Relaxed structures from a DFT study of Sn on S's site in CdS (P63mc)

They can include metastable forms and reference structures, such as a clean host or a free molecule. Learned potentials proposed many of the starting structures, and made any amorphous part.

A periodic cell (Cd48S47Sn, charge +4), relaxed in r2SCAN+rVV10:
96
Lattice="0 0 13.4722 12.4308 7.1769 0 0 14.3539 0" pbc="T T T"
Cd 8.353 9.566 0.04
Cd 0.087 0.483 1.08
S 1.851 13.312 2.394
S 4.146 2.424 2.517
S 2.081 6.014 2.496
S 6.162 6.022 2.477
S 0.002 9.594 2.482
S 4.196 9.628 2.466
S 6.19 13.19 2.513
S 10.286 13.164 2.471
S 8.303 16.826 2.462
S 10.301 6.099 2.579
S 8.428 9.488 2.611
Cd 2.117 8.446 3.288
Sn 10.674 8.562 3.274
Cd 4.128 11.981 3.312
Cd 6.286 15.607 3.325
Cd 10.338 15.593 3.286
Cd 4.136 4.816 3.388
Cd 8.155 4.81 3.39
Cd 6.207 8.365 3.393
Cd 8.238 11.965 3.37
Cd 12.352 19.082 3.424
Cd 12.398 12.504 3.546
Cd 2.546 15.355 3.7
S 2.027 8.418 5.817
S 10.346 8.374 5.766
S 4.045 12.017 5.826
S 6.152 15.562 5.848
S 10.328 15.582 5.812
S 4.111 4.767 5.896
S 8.223 4.8 5.893
S 6.19 8.394 5.897
S 8.248 11.949 5.877
S 12.401 19.147 5.914
S 12.394 11.978 5.958
S 2.01 1.203 6.071
Cd 6.152 6.004 6.733
Cd 2.094 6.058 6.67
Cd 4.097 9.607 6.664
Cd 8.24 9.585 6.732
Cd 6.161 13.165 6.654
Cd 10.27 13.225 6.68
Cd 8.241 16.728 6.673
Cd 12.381 16.734 6.725
Cd 10.304 20.282 6.694
Cd 4.155 2.418 6.809
Cd 12.349 9.608 6.811
Cd 2.012 13.118 6.843
S 2.136 6.048 9.19
S 10.348 5.98 9.234
S 4.164 9.585 9.195
S 6.229 13.175 9.188
S 10.248 13.228 9.2
S 8.264 16.768 9.201
S 4.137 2.398 9.332
S 6.182 6.016 9.252
S 8.33 9.559 9.262
S 12.426 16.741 9.253
S 12.399 9.646 9.415
S 2.039 13.118 9.364
Cd 12.409 12.256 9.89
Cd 8.238 4.794 9.997
Cd 4.203 11.956 10.004
Cd 2.097 15.514 10.017
Cd 4.139 4.809 10.091
Cd 10.307 8.301 10.108
Cd 2.101 8.419 10.063
Cd 6.214 8.402 10.062
Cd 8.251 11.957 10.079
Cd 6.244 15.541 10.063
Cd 10.325 15.603 10.066
Cd 12.367 19.095 10.114
Cd 0.006 2.704 12.232
S 8.164 4.763 12.545
S 4.3 11.91 12.549
S 12.417 12.274 12.478
S 4.088 4.77 12.624
S 6.329 8.377 12.607
S 2.105 8.452 12.598
S 8.319 11.914 12.62
S 6.157 15.533 12.601
S 10.33 15.635 12.599
S 12.389 19.198 12.679
S 1.962 1.175 12.755
S 10.509 8.314 12.801
Cd 2.23 12.952 13.242
Cd 6.14 6.001 13.42
Cd 2.11 6.076 13.434
Cd 4.232 9.528 13.398
Cd 0.004 9.572 13.421
Cd 10.285 13.259 13.405
Cd 8.215 16.74 13.407
Cd 4.132 2.401 13.455
Cd 6.293 13.173 13.457
Cd 10.174 20.133 13.457

A periodic cell (Cd24S23Sn, charge +4), relaxed in r2SCAN+rVV10:
48
Lattice="8.2872 0 -6.7361 -4.1436 7.1769 -6.7361 4.1436 7.1769 6.7361" pbc="T T T"
Sn 4.168 7.837 -12.218
Cd 4.218 4.711 -9.976
Cd 1.526 8.105 -9.804
S 4.213 4.729 -7.502
S 1.969 8.338 -7.435
S 6.224 8.431 -7.415
Cd 6.012 12.943 -6.788
Cd 4.07 9.508 -6.732
Cd 2.214 5.957 -6.636
Cd 6.17 6.014 -6.639
Cd -0.091 9.566 -6.601
Cd 8.321 9.611 -6.583
S -2.178 6.085 -4.34
S 4.134 2.444 -4.19
S 4.21 9.593 -4.225
S 6.36 13.197 -4.242
S 6.142 5.998 -4.147
S 2.183 6.088 -4.146
S 8.292 9.539 -4.068
S 0.079 9.613 -4.102
Cd 0.047 4.99 -3.617
Cd 4.224 11.915 -3.381
Cd 6.181 8.384 -3.271
Cd 2.196 8.461 -3.263
Cd 4.138 4.785 -3.222
Cd 8.277 5.298 -3.221
Cd 0.043 11.966 -3.2
Cd -1.494 8.11 -3.011
Cd -0.044 2.704 -1.321
S -0.047 5.11 -1.023
S 8.109 4.705 -0.832
S 4.361 11.896 -0.846
S 1.937 1.175 -0.734
S 4.098 4.73 -0.729
S 6.266 8.316 -0.739
S 10.484 8.279 -0.749
S 2.082 8.448 -0.735
S 0.002 12.045 -0.658
Cd 2.289 13.001 -0.224
Cd 2.086 6.027 -0.025
Cd 4.208 9.519 0.032
Cd 8.341 9.516 0.008
Cd 6.105 5.962 0.137
S 2.146 5.892 2.528
S 6.266 5.951 2.667
S 4.122 9.636 2.669
Cd 2.048 8.27 3.297
Cd 6.238 8.356 3.286

A periodic cell (Cd24S23Sn, charge +4), relaxed in r2SCAN+rVV10:
48
Lattice="8.2872 0 -6.7361 -4.1436 7.1769 -6.7361 4.1436 7.1769 6.7361" pbc="T T T"
Sn 4.214 8.045 -12.162
Cd 4.214 4.714 -10.01
Cd 1.531 8.134 -9.831
S 4.215 4.711 -7.534
S 1.986 8.355 -7.463
S 6.203 8.4 -7.434
Cd 6.107 12.957 -6.814
Cd 2.225 5.966 -6.679
Cd 6.17 5.985 -6.657
Cd 4.08 9.539 -6.749
Cd -0.103 9.545 -6.647
Cd 8.316 9.546 -6.606
S -2.221 6.125 -4.391
S 6.397 13.241 -4.273
S 4.112 2.454 -4.208
S 6.153 5.991 -4.164
S 2.186 6.096 -4.185
S 0.075 9.596 -4.15
S 4.218 9.614 -4.24
S 8.296 9.534 -4.089
Cd 0.027 5.043 -3.659
Cd 4.265 11.949 -3.42
Cd 6.181 8.381 -3.293
Cd 2.199 8.469 -3.3
Cd 0.047 11.954 -3.271
Cd 4.133 4.798 -3.242
Cd 8.287 5.296 -3.221
Cd -1.496 8.127 -3.024
Cd -0.025 2.727 -1.404
S -0.041 5.128 -1.065
S 4.351 11.929 -0.878
S 4.109 4.72 -0.75
S 8.162 4.742 -0.825
S 6.272 8.317 -0.759
S 2.099 8.438 -0.772
S 1.897 1.162 -0.733
S 10.534 8.298 -0.736
S 0.002 11.934 -0.749
Cd 2.226 12.961 -0.268
Cd 2.098 6.027 -0.056
Cd 4.213 9.546 -0.03
Cd 8.355 9.502 -0.011
Cd 6.12 5.957 0.109
S 2.144 5.903 2.498
S 6.276 5.957 2.64
S 4.103 9.67 2.623
Cd 6.205 8.363 3.215
Cd 2.051 8.274 3.288

A periodic cell (Cd24S23Sn, charge +3, atomic moments summing to 0.5 μB), relaxed in r2SCAN+rVV10:
48
Lattice="8.2872 0 -6.7361 -4.1436 7.1769 -6.7361 4.1436 7.1769 6.7361" pbc="T T T"
Cd 4.146 4.767 -10.08
Cd 1.891 8.174 -9.867
S 4.102 4.806 -7.56
S 6.223 8.45 -7.571
S 2.076 8.378 -7.455
Cd 6.144 6.071 -6.854
Cd 2.033 5.958 -6.696
Cd 4.144 9.588 -6.734
Cd 8.314 9.6 -6.69
Cd 6.263 13.163 -6.704
Sn 6.698 3.321 -5.046
S 4.251 2.48 -4.287
S 6.213 5.894 -4.24
S -2.109 5.975 -4.237
S 2.044 6.069 -4.182
S 4.185 9.561 -4.224
S 8.297 9.553 -4.167
S 0.045 9.652 -4.199
S 6.246 13.158 -4.194
Cd -0.001 4.837 -3.434
Cd 4.012 4.869 -3.279
Cd 6.215 8.424 -3.346
Cd 2.122 8.456 -3.333
Cd 4.202 11.912 -3.332
Cd 0.066 12.008 -3.299
Cd -1.637 8.167 -3.244
Cd 8.415 5.184 -3.146
S 2.213 1.135 -0.905
Cd 0.098 2.349 -0.909
S 10.326 8.359 -0.851
S -0.016 4.84 -0.844
S 4.135 4.786 -0.809
S 6.137 8.307 -0.837
S 2.061 8.401 -0.81
S 4.16 11.923 -0.811
S 0 11.968 -0.8
S 8.307 4.804 -0.749
Cd 8.17 9.559 -0.186
Cd 2.083 6.017 -0.052
Cd 4.151 2.436 0.032
Cd 6.197 5.945 0.027
Cd 2.09 13.108 -0.036
Cd 4.12 9.561 0.055
S 6.293 5.927 2.534
S 2.158 5.971 2.482
S 4.228 9.565 2.626
Cd 6.308 8.282 3.284
Cd 2.084 8.358 3.294

A periodic cell (Cd24S23Sn, charge +4), relaxed in HSE06:
48
Lattice="8.2872 0 -6.7361 -4.1436 7.1769 -6.7361 4.1436 7.1769 6.7361" pbc="T T T"
Cd 4.157 4.951 -10.081
Cd 0.589 7.68 -9.234
S 4.181 4.845 -7.575
S 6.295 8.35 -7.452
S 2.067 8.353 -7.409
Cd -1.984 5.999 -6.788
Cd 4.199 9.541 -6.824
Cd 6.22 13.019 -6.79
Cd 6.257 5.929 -6.7
Cd 8.338 9.594 -6.615
Cd 2.186 5.98 -6.548
Cd 0.072 9.653 -6.528
Sn 6.847 1.589 -4.819
S 4.386 2.353 -4.349
S -2.081 6.101 -4.262
S 4.195 9.557 -4.282
S 6.236 5.977 -4.188
S 6.219 13.455 -4.201
S 2.186 6.004 -4.07
S 0.089 9.673 -4.065
S 8.255 9.686 -4.071
Cd 0.016 5.024 -3.36
Cd 4.148 11.829 -3.393
Cd 4.229 4.735 -3.301
Cd 8.381 5.296 -3.259
Cd 2.178 8.418 -3.297
Cd 6.194 8.375 -3.35
Cd 0.092 12.049 -3.229
Cd -1.611 8.217 -3.115
Cd 0.286 2.393 -1.17
S 2.431 1.122 -1.136
S 8.298 4.758 -0.86
S 4.273 12.058 -0.877
S 4.158 4.745 -0.81
S 0.067 4.811 -0.816
S 6.188 8.342 -0.796
S 2.105 8.434 -0.759
S 10.507 8.384 -0.67
S 0.069 11.98 -0.727
Cd 8.236 9.62 -0.307
Cd 6.209 5.925 -0.033
Cd 2.152 6.025 -0.043
Cd 4.158 9.661 -0.042
S 2.215 6.046 2.531
S 6.304 5.951 2.497
S 4.155 9.729 2.609
Cd 6.189 8.378 2.896
Cd 2.05 8.448 3.15

A periodic cell (Cd24S23Sn, charge +3, net moment 1 μB), relaxed in HSE06:
48
Lattice="8.2872 0 -6.7361 -4.1436 7.1769 -6.7361 4.1436 7.1769 6.7361" pbc="T T T"
Cd 4.593 8.097 -11.821
S 1.937 8.329 -7.604
S 4.085 4.736 -7.486
S 6.115 8.36 -7.428
Cd 2.019 5.923 -6.708
Cd 3.991 9.543 -6.71
Cd 6.106 5.952 -6.65
Cd 8.208 9.551 -6.603
Cd 6.12 13.112 -6.622
S -2.197 5.997 -4.215
S 2.053 6.027 -4.195
S 0.032 9.574 -4.19
S 4.113 9.606 -4.202
S 4.104 2.328 -4.134
S 6.118 5.966 -4.141
S 8.194 9.565 -4.096
S 6.143 13.278 -4.066
Cd 0.007 4.815 -3.464
Sn 6.314 1.375 -3.383
Cd 10.263 8.337 -3.387
Cd 4.056 4.767 -3.312
Cd 2.123 8.399 -3.288
Cd 6.106 8.378 -3.293
Cd -0.085 11.932 -3.253
Cd 4.06 11.947 -3.302
Cd 8.196 11.921 -3.251
Cd 8.234 5.268 -3.134
Cd -1.517 8.127 -3.004
S -0.094 4.934 -0.913
S 1.953 1.125 -0.757
S 4.051 4.744 -0.799
S 6.117 8.314 -0.761
S 10.234 8.305 -0.811
S 1.969 8.385 -0.77
S 4.129 11.866 -0.782
Cd -0.172 2.526 -0.747
S 8.196 4.769 -0.732
S -0.125 11.923 -0.735
Cd 2.046 12.967 -0.096
Cd 4.015 2.391 0.021
Cd 2.026 5.989 -0.004
Cd 8.168 9.521 0.015
Cd 6.09 5.944 0.082
Cd 4.062 9.488 0.094
S 2.038 5.94 2.535
S 6.127 5.908 2.609
S 4.095 9.551 2.658
Cd 6.157 8.268 3.375

A periodic cell (Cd24S23Sn, charge +2), relaxed in HSE06:
48
Lattice="8.2872 0 -6.7361 -4.1436 7.1769 -6.7361 4.1436 7.1769 6.7361" pbc="T T T"
Cd 3.8 7.718 -11.194
S 2.035 8.382 -7.687
S 6.159 8.368 -7.58
S 4.101 4.716 -7.513
Cd 2.005 5.911 -6.823
Cd 6.157 5.97 -6.767
Cd 4.085 9.508 -6.67
Cd 8.26 9.509 -6.695
Cd 6.147 12.995 -6.671
S 1.871 6.055 -4.279
S -2.208 5.905 -4.158
S 6.043 6.043 -4.232
S 8.281 9.395 -4.174
S 0.004 9.605 -4.232
S 4.079 9.599 -4.182
S 6.224 13.053 -4.155
S 4.131 2.432 -4.143
Cd 3.9 4.911 -3.433
Cd -0.057 4.711 -3.325
Cd -1.808 8.253 -3.3
Cd 2.049 8.395 -3.318
Cd 6.118 8.415 -3.321
Cd 8.184 11.71 -3.287
Cd -0.036 11.955 -3.283
Cd 4.054 11.985 -3.346
Cd 8.154 5.268 -3.195
Sn 6.402 2.633 -3.048
S 4.093 4.758 -0.899
S 2.072 1.116 -0.765
S -0.062 4.714 -0.772
S 8.189 4.747 -0.766
S 10.315 8.246 -0.785
S 2.028 8.31 -0.804
S 6.185 8.348 -0.796
S -0.039 11.895 -0.778
S 4.087 11.881 -0.827
Cd -0.034 2.304 -0.138
Cd 4.109 2.398 -0.016
Cd 2.033 5.922 0.001
Cd 6.107 5.973 0.033
Cd 4.098 9.499 0.04
Cd 8.271 9.495 0.02
Cd 2.052 13.055 0.018
S 2.024 5.899 2.546
S 6.141 5.974 2.557
S 4.157 9.517 2.583
Cd 2.109 8.299 3.398
Cd 6.217 8.318 3.439

A periodic cell (Cd24S23Sn, charge +1, net moment 3 μB), relaxed in HSE06:
48
Lattice="8.2872 0 -6.7361 -4.1436 7.1769 -6.7361 4.1436 7.1769 6.7361" pbc="T T T"
Cd 4.155 4.792 -10.082
Cd 1.779 8.211 -9.977
S 4.141 4.779 -7.561
S 2.045 8.348 -7.507
S 6.231 8.354 -7.508
Cd 4.136 9.556 -6.766
Cd 2.065 5.937 -6.719
Cd 6.199 5.947 -6.715
Cd 6.225 13.151 -6.715
S 4.111 2.418 -4.237
Sn 8.294 2.391 -4.236
S -2.063 5.945 -4.231
S 2.092 5.986 -4.196
S 6.182 6.021 -4.192
S 0.064 9.596 -4.19
S 4.147 9.573 -4.236
S 8.278 9.591 -4.197
S 6.205 13.109 -4.192
Cd 0.029 4.781 -3.429
Cd 2.125 8.368 -3.365
Cd 6.203 8.42 -3.369
Cd 4.119 11.926 -3.365
Cd 4.144 4.785 -3.345
Cd 0.009 11.98 -3.34
Cd 8.304 5.136 -3.243
Cd -1.76 8.206 -3.236
S 2.116 1.165 -0.885
S -0.014 4.822 -0.886
S 10.305 8.332 -0.892
S 4.136 4.769 -0.826
S 8.277 4.795 -0.78
S 2.062 8.372 -0.837
S 6.202 8.357 -0.84
S 4.143 11.943 -0.836
S -0.012 11.962 -0.821
Cd -0.01 2.375 -0.422
Cd 4.124 2.402 0.024
Cd 2.069 5.979 -0.042
Cd 6.182 5.981 0.014
Cd 0.018 9.581 0.016
Cd 4.139 9.552 -0.016
Cd 8.266 9.562 -0.037
Cd 2.075 13.136 -0.033
S 2.119 6.01 2.496
S 6.218 5.968 2.538
S 4.152 9.568 2.525
Cd 2.062 8.403 3.301
Cd 6.212 8.355 3.31

A periodic cell (Cd24S23Sn, net moment 2 μB), relaxed in HSE06:
48
Lattice="8.2872 0 -6.7361 -4.1436 7.1769 -6.7361 4.1436 7.1769 6.7361" pbc="T T T"
Cd 4.151 4.814 -10.101
Cd 1.83 8.342 -9.939
S 4.153 4.789 -7.572
S 6.23 8.342 -7.607
S 2.066 8.357 -7.456
Cd 4.178 9.588 -6.789
Cd 2.075 5.938 -6.715
Cd 6.227 5.962 -6.72
Cd -0.01 9.582 -6.692
S 4.095 2.44 -4.252
S -2.011 5.846 -4.251
Sn 8.3 2.431 -4.223
S 2.08 5.983 -4.188
S 6.144 6.103 -4.2
S 0.08 9.591 -4.175
S 4.15 9.599 -4.24
S 8.275 9.612 -4.228
S 6.209 13.189 -4.155
Cd 0.06 4.728 -3.371
Cd 4.157 4.808 -3.358
Cd -1.86 8.192 -3.415
Cd 2.139 8.37 -3.366
Cd 6.209 8.464 -3.356
Cd 4.13 11.962 -3.395
Cd 8.156 4.953 -3.201
S 2.207 1.116 -0.959
S 10.346 8.36 -0.919
S 4.164 11.936 -0.859
S -0.009 4.744 -0.846
S 4.118 4.777 -0.827
S 2.063 8.356 -0.83
S 6.218 8.374 -0.827
S -0.023 11.971 -0.818
S 8.284 4.856 -0.686
Cd 0.098 2.26 -0.262
Cd 2.035 5.959 0.004
Cd 6.158 5.991 0.027
Cd -0.014 9.568 -0.028
Cd 4.137 9.558 -0.025
Cd 8.312 9.567 -0.049
Cd 2.087 13.119 -0.043
Cd 10.383 6.035 0.053
S 6.175 5.944 2.547
S 2.014 5.982 2.536
S 4.144 9.538 2.507
Cd 6.217 8.342 3.261
Cd 2.042 8.377 3.283
Cd 4.073 4.806 3.388

A periodic cell (Cd24S23Sn, charge -1, net moment 1 μB), relaxed in HSE06:
48
Lattice="8.2872 0 -6.7361 -4.1436 7.1769 -6.7361 4.1436 7.1769 6.7361" pbc="T T T"
Cd 4.171 4.838 -10.117
Cd 6.232 8.156 -9.973
Cd 1.999 8.341 -9.858
S 4.165 4.779 -7.577
S 6.261 8.324 -7.438
S 2.016 8.363 -7.359
Cd 4.169 9.584 -6.802
Cd 2.086 5.924 -6.726
Cd 6.247 5.915 -6.663
Cd -0.101 9.554 -6.624
Sn 8.337 2.398 -4.263
S -2.006 5.852 -4.29
S 4.181 2.383 -4.244
S 2.138 5.968 -4.201
S 6.127 6.107 -4.155
S 4.125 9.606 -4.228
S 8.293 9.624 -4.212
S 6.202 13.172 -4.151
S -0.025 9.528 -4.109
Cd 0.072 4.741 -3.485
Cd 2.093 8.372 -3.398
Cd 6.205 8.483 -3.377
Cd 4.122 11.97 -3.4
Cd 4.177 4.739 -3.34
Cd 8.161 4.888 -3.273
S 2.137 1.17 -0.996
S -0.015 4.852 -0.983
S 10.355 8.36 -0.961
S 2.081 8.364 -0.852
S 4.145 11.96 -0.858
S 4.117 4.749 -0.804
S 6.234 8.372 -0.837
S -0.025 11.978 -0.834
S 8.299 4.851 -0.717
Cd 0.044 2.42 -0.19
Cd 4.15 9.565 -0.059
Cd 2.059 13.195 -0.071
Cd 2.024 5.956 -0.019
Cd 6.174 5.972 0.004
Cd 8.344 9.547 -0.046
Cd 0.032 9.591 -0.009
Cd 10.38 6.055 0.05
S 6.16 5.934 2.532
S 2.025 5.995 2.505
S 4.175 9.528 2.464
Cd 6.261 8.346 3.238
Cd 2.071 8.377 3.266
Cd 4.056 4.77 3.363

A periodic cell (Cd24S23Sn, charge -2), relaxed in HSE06:
48
Lattice="8.2872 0 -6.7361 -4.1436 7.1769 -6.7361 4.1436 7.1769 6.7361" pbc="T T T"
Cd 4.187 4.895 -10.096
Cd 1.988 8.349 -10.009
S 4.172 4.779 -7.556
S 1.97 8.333 -7.429
S 6.271 8.307 -7.416
Cd 4.125 9.553 -6.905
Cd -2.1 6.023 -6.763
Cd 2.075 5.933 -6.744
Cd 6.265 5.906 -6.632
Cd -0.105 9.529 -6.635
Cd 6.223 13.222 -6.633
S 4.047 2.371 -4.257
S -2.001 5.937 -4.254
S 4.156 9.564 -4.289
Sn 8.286 2.383 -4.189
S 2.177 5.944 -4.21
S 8.288 9.67 -4.207
S 6.213 6.055 -4.124
S 0.109 9.553 -4.128
S 6.156 13.082 -4.123
Cd 0.069 4.798 -3.48
Cd 4.235 4.705 -3.358
Cd 2.167 8.335 -3.403
Cd 6.222 8.449 -3.413
Cd 4.08 11.901 -3.397
Cd 8.365 4.869 -3.282
Cd -1.998 8.34 -3.253
S 2.084 1.171 -0.959
S -0.014 4.832 -0.977
S 10.305 8.334 -0.958
S 2.071 8.359 -0.858
S 6.201 8.367 -0.862
S 4.118 11.948 -0.85
S 4.12 4.734 -0.818
S -0.035 11.983 -0.825
S 8.294 4.852 -0.703
Cd -0.024 2.404 -0.092
Cd 2.026 5.937 -0.036
Cd 6.17 5.969 -0.006
Cd 8.313 9.539 -0.032
Cd 0.019 9.593 -0.003
Cd 4.135 9.556 -0.048
S 6.158 5.932 2.528
S 2.126 6.097 2.472
S 4.151 9.584 2.469
Cd 6.18 8.327 3.279
Cd 2.058 8.45 3.283
Cd 4.06 4.766 3.367

A periodic cell (Cd24S23Sn, charge +4), relaxed in DD-RSH-CAM:
48
Lattice="8.2872 0 -6.7361 -4.1436 7.1769 -6.7361 4.1436 7.1769 6.7361" pbc="T T T"
Cd 4.156 4.955 -10.084
Cd 0.583 7.667 -9.228
S 4.18 4.846 -7.576
S 6.296 8.351 -7.45
S 2.068 8.356 -7.413
Cd -1.983 6.005 -6.793
Cd 4.198 9.54 -6.824
Cd 6.218 13.018 -6.79
Cd 6.256 5.931 -6.699
Cd 8.337 9.596 -6.611
Cd 2.19 5.986 -6.545
Cd 0.07 9.649 -6.529
Sn 6.848 1.588 -4.818
S 4.402 2.343 -4.352
S -2.085 6.11 -4.267
S 4.196 9.545 -4.284
S 6.237 5.973 -4.186
S 6.221 13.467 -4.204
S 2.186 6 -4.064
S 0.087 9.673 -4.063
S 8.251 9.686 -4.063
Cd 0.01 5.031 -3.357
Cd 4.158 11.818 -3.405
Cd 4.231 4.729 -3.302
Cd 8.382 5.264 -3.272
Cd 2.175 8.416 -3.295
Cd 6.193 8.368 -3.342
Cd 0.097 12.05 -3.23
Cd -1.636 8.233 -3.121
S 2.436 1.124 -1.156
Cd 0.289 2.395 -1.179
S 8.298 4.755 -0.864
S 4.279 12.07 -0.887
S 4.157 4.742 -0.81
S 0.066 4.812 -0.812
S 6.183 8.344 -0.784
S 2.106 8.438 -0.754
S 10.512 8.385 -0.658
S 0.07 11.981 -0.725
Cd 8.239 9.62 -0.307
Cd 6.209 5.921 -0.031
Cd 2.153 6.026 -0.042
Cd 4.155 9.673 -0.036
S 2.216 6.044 2.532
S 6.315 5.953 2.501
S 4.148 9.734 2.62
Cd 6.19 8.385 2.877
Cd 2.046 8.445 3.161

A periodic cell (Cd24S23Sn, charge +3, net moment 1 μB), relaxed in DD-RSH-CAM:
48
Lattice="8.2872 0 -6.7361 -4.1436 7.1769 -6.7361 4.1436 7.1769 6.7361" pbc="T T T"
Cd 4.594 8.114 -11.83
S 1.924 8.327 -7.628
S 4.085 4.735 -7.485
S 6.113 8.36 -7.41
Cd 2.021 5.928 -6.711
Cd 3.983 9.536 -6.714
Cd 6.105 5.95 -6.643
Cd 8.209 9.553 -6.595
Cd 6.113 13.109 -6.622
S -2.208 6.014 -4.223
S 2.055 6.035 -4.196
S 0.033 9.571 -4.187
S 4.121 9.605 -4.206
S 4.118 2.308 -4.119
S 6.115 5.959 -4.134
S 8.193 9.57 -4.087
S 6.136 13.306 -4.055
Cd -0.004 4.827 -3.486
Sn 6.341 1.403 -3.386
Cd 10.256 8.326 -3.387
Cd 4.051 4.761 -3.314
Cd 2.13 8.407 -3.288
Cd 6.107 8.372 -3.29
Cd -0.085 11.928 -3.254
Cd 4.066 11.948 -3.302
Cd 8.193 11.931 -3.251
Cd 8.23 5.223 -3.144
Cd -1.505 8.122 -2.984
S -0.097 4.954 -0.934
S 1.946 1.126 -0.751
Cd -0.173 2.54 -0.795
S 4.05 4.739 -0.8
S 6.12 8.311 -0.754
S 10.238 8.303 -0.809
S 1.97 8.385 -0.767
S 4.136 11.863 -0.78
S 8.194 4.76 -0.73
S -0.126 11.924 -0.732
Cd 2.05 12.968 -0.102
Cd 4.01 2.387 0.024
Cd 2.025 5.987 -0.004
Cd 8.175 9.517 0.019
Cd 6.089 5.937 0.084
Cd 4.065 9.484 0.102
S 2.034 5.929 2.535
S 6.129 5.907 2.613
S 4.092 9.551 2.672
Cd 6.158 8.265 3.382

A periodic cell (Cd24S23Sn, charge +2), relaxed in DD-RSH-CAM:
48
Lattice="8.2872 0 -6.7361 -4.1436 7.1769 -6.7361 4.1436 7.1769 6.7361" pbc="T T T"
Cd 3.796 7.706 -11.196
S 2.036 8.384 -7.702
S 6.157 8.371 -7.579
S 4.101 4.714 -7.51
Cd 2.005 5.915 -6.828
Cd 6.155 5.973 -6.766
Cd 4.083 9.507 -6.669
Cd 8.26 9.51 -6.695
Cd 6.141 12.99 -6.671
S 1.863 6.058 -4.284
S -2.217 5.91 -4.155
S 6.039 6.042 -4.232
S 8.282 9.388 -4.173
S 0.011 9.609 -4.235
S 4.079 9.601 -4.18
S 6.222 13.052 -4.15
S 4.144 2.43 -4.137
Cd 3.895 4.913 -3.438
Cd 2.079 1.141 -3.296
Cd -0.063 4.715 -3.329
Cd -1.798 8.257 -3.298
Cd 2.051 8.395 -3.317
Cd 6.116 8.414 -3.321
Cd 8.182 11.704 -3.285
Cd -0.036 11.956 -3.281
Cd 4.052 11.986 -3.346
Cd 8.153 5.262 -3.198
Sn 6.393 2.64 -3.038
S 4.095 4.755 -0.905
S 2.071 1.115 -0.763
S -0.061 4.723 -0.776
S 8.184 4.741 -0.766
S 10.32 8.242 -0.781
S 2.027 8.31 -0.803
S 6.187 8.348 -0.795
S -0.04 11.897 -0.774
S 4.089 11.879 -0.827
Cd -0.033 2.314 -0.144
Cd 4.111 2.396 -0.02
Cd 2.037 5.921 0.001
Cd 6.106 5.973 0.033
Cd 4.099 9.498 0.041
Cd 8.274 9.494 0.024
Cd 2.056 13.053 0.02
S 2.024 5.898 2.545
S 6.139 5.976 2.557
S 4.163 9.518 2.586
Cd 2.114 8.297 3.399

A periodic cell (Cd24S23Sn, charge +1, net moment 3 μB), relaxed in DD-RSH-CAM:
48
Lattice="8.2872 0 -6.7361 -4.1436 7.1769 -6.7361 4.1436 7.1769 6.7361" pbc="T T T"
Cd 4.155 4.791 -10.082
Cd 1.765 8.203 -9.97
S 4.14 4.779 -7.561
S 2.045 8.347 -7.503
S 6.231 8.354 -7.503
Cd 4.136 9.556 -6.763
Cd 2.065 5.936 -6.718
Cd 6.199 5.947 -6.714
Cd 6.225 13.15 -6.714
S 4.11 2.42 -4.239
Sn 8.295 2.392 -4.239
S -2.064 5.942 -4.233
S 2.092 5.987 -4.195
S 6.18 6.023 -4.192
S 0.066 9.598 -4.19
S 4.147 9.573 -4.235
S 8.277 9.591 -4.196
S 6.205 13.106 -4.192
Cd 0.029 4.781 -3.43
Cd 2.126 8.368 -3.365
Cd 6.202 8.421 -3.369
Cd 4.119 11.925 -3.365
Cd 4.143 4.786 -3.345
Cd 0.01 11.981 -3.34
Cd 8.304 5.152 -3.237
Cd -1.746 8.197 -3.229
S 2.12 1.163 -0.887
S -0.014 4.826 -0.888
S 10.301 8.329 -0.894
S 4.136 4.769 -0.826
S 8.277 4.794 -0.775
S 2.062 8.373 -0.837
S 6.202 8.356 -0.84
S 4.144 11.942 -0.836
S -0.012 11.961 -0.821
Cd -0.01 2.374 -0.445
Cd 4.125 2.402 0.024
Cd 2.07 5.98 -0.043
Cd 6.182 5.982 0.015
Cd 0.018 9.582 0.017
Cd 4.139 9.552 -0.014
Cd 8.265 9.562 -0.039
Cd 2.075 13.135 -0.035
S 2.121 6.011 2.494
S 6.219 5.968 2.539
S 4.152 9.568 2.528
Cd 2.062 8.403 3.3
Cd 6.212 8.355 3.308

A periodic cell (Cd24S23Sn, net moment 2 μB), relaxed in DD-RSH-CAM:
48
Lattice="8.2872 0 -6.7361 -4.1436 7.1769 -6.7361 4.1436 7.1769 6.7361" pbc="T T T"
Cd 4.15 4.814 -10.101
Cd 1.817 8.337 -9.931
S 4.152 4.789 -7.572
S 6.231 8.341 -7.606
S 2.065 8.355 -7.449
Cd 4.178 9.587 -6.789
Cd 2.074 5.936 -6.715
Cd 6.227 5.962 -6.721
Cd -0.01 9.584 -6.69
S 4.093 2.442 -4.254
S -2.01 5.839 -4.253
Sn 8.299 2.433 -4.225
S 2.08 5.983 -4.187
S 6.14 6.107 -4.201
S 0.085 9.592 -4.173
S 4.151 9.599 -4.242
S 8.274 9.613 -4.229
S 6.209 13.189 -4.153
Cd 0.061 4.727 -3.372
Cd 4.156 4.807 -3.359
Cd -1.846 8.182 -3.411
Cd 2.141 8.37 -3.365
Cd 6.208 8.467 -3.355
Cd 4.129 11.961 -3.396
Cd 8.154 4.972 -3.19
S 2.215 1.113 -0.965
S 10.343 8.359 -0.923
S 4.165 11.935 -0.86
S -0.009 4.744 -0.847
S 4.118 4.777 -0.827
S 2.064 8.356 -0.83
S 6.218 8.374 -0.826
S -0.023 11.97 -0.817
S 8.285 4.858 -0.677
Cd 0.102 2.257 -0.283
Cd 8.312 9.568 -0.05
Cd 2.036 5.959 0.003
Cd 6.156 5.992 0.028
Cd -0.013 9.568 -0.029
Cd 4.137 9.559 -0.025
Cd 2.088 13.118 -0.045
Cd 10.386 6.037 0.054
S 6.174 5.941 2.548
S 2.012 5.981 2.535
S 4.143 9.538 2.507
Cd 6.217 8.341 3.257
Cd 2.041 8.377 3.28
Cd 4.072 4.806 3.389
